Monoclinic SnGe3Se3Te from first principles

The starting structure is that of GeSe (Fm-3m), with 1/4 of the Se replaced by Te and 1/4 of the Ge replaced by Sn in one ordered arrangement.

We optimised the atoms and lattice with plane-wave r2SCAN in VASP, keeping the symmetry. We then ran the hybrid HSE06 (VASP) on the result. For comparison we relaxed it with PBEsol (GPAW).

Computing times, on virtual CPUs of a shared Intel Xeon server
Method | k-points | One run
r2SCAN (VASP) | 6×6×4 | not given
r2SCAN (GPAW) | 6×6×4 | 3.6 min on 8 CPUs
PBEsol (GPAW) | 6×6×4 | 2.7 min on 2 CPUs
rSCAN (VASP) | 6×6×4 | not given
HSE06 (VASP) | 4×4×2 | not given
One run is the wall time to compute the 8-atom cell from scratch, at fixed geometry with those k-points, plus any analysis of its bands, orbitals and charges, which differs between methods.

Spin-orbit coupling is left out of the properties listed below, though the crystal holds Te.

The crystal is monoclinic (Cm). Its primitive cell in JSON:
{"lattice_angstrom": [[7.3949, -2.0327, 0.1895], [7.3949, 2.0327, 0.1895], [-1.1485, 0.0, 6.8963]], "species": ["Ge", "Ge", "Ge", "Se", "Se", "Se", "Sn", "Te"], "fractional": [[0.5277, 0.5277, 0.5123], [0.2614, 0.2614, 0.7603], [0.7598, 0.7598, 0.2435], [0.1186, 0.1186, 0.385], [0.6102, 0.6102, 0.8601], [0.3491, 0.3491, 0.1134], [0.0104, 0.0104, 0.0136], [0.8629, 0.8629, 0.6118]]}

Sn has 5 Se at 2.81 to 3.28 and 1 Te at 3.31 Å.

Property | Method and value
Band gap (eV) | r2SCAN gives 0.53, HSE06 gives 0.68, PBEsol gives 0.25
Formation energy (eV/atom) | r2SCAN gives −0.187, PBEsol gives −0.250
Volume per atom (Å³) | r2SCAN gives 26.03, PBEsol gives 24.06
Bulk modulus (GPa) | PBEsol gives 46
Shear modulus (GPa) | PBEsol gives 25
Debye temperature from elasticity (K) | PBEsol gives 235

In r2SCAN the gap is indirect; the valence edge is mainly Se p and Ge s; the conduction edge is mainly Ge p and Sn p.

The polar vibrations of monochalcogenides of Ge, Sn or Pb are sensitive to the pseudopotential, the basis and, with a narrow gap or none, the k-mesh. Under one functional, two programs can differ on them by tens of cm⁻¹, and even on whether the cell is stable, so a difference between methods needn't come from the functional. At 0 K, PBEsol finds no imaginary vibration at the zone centre.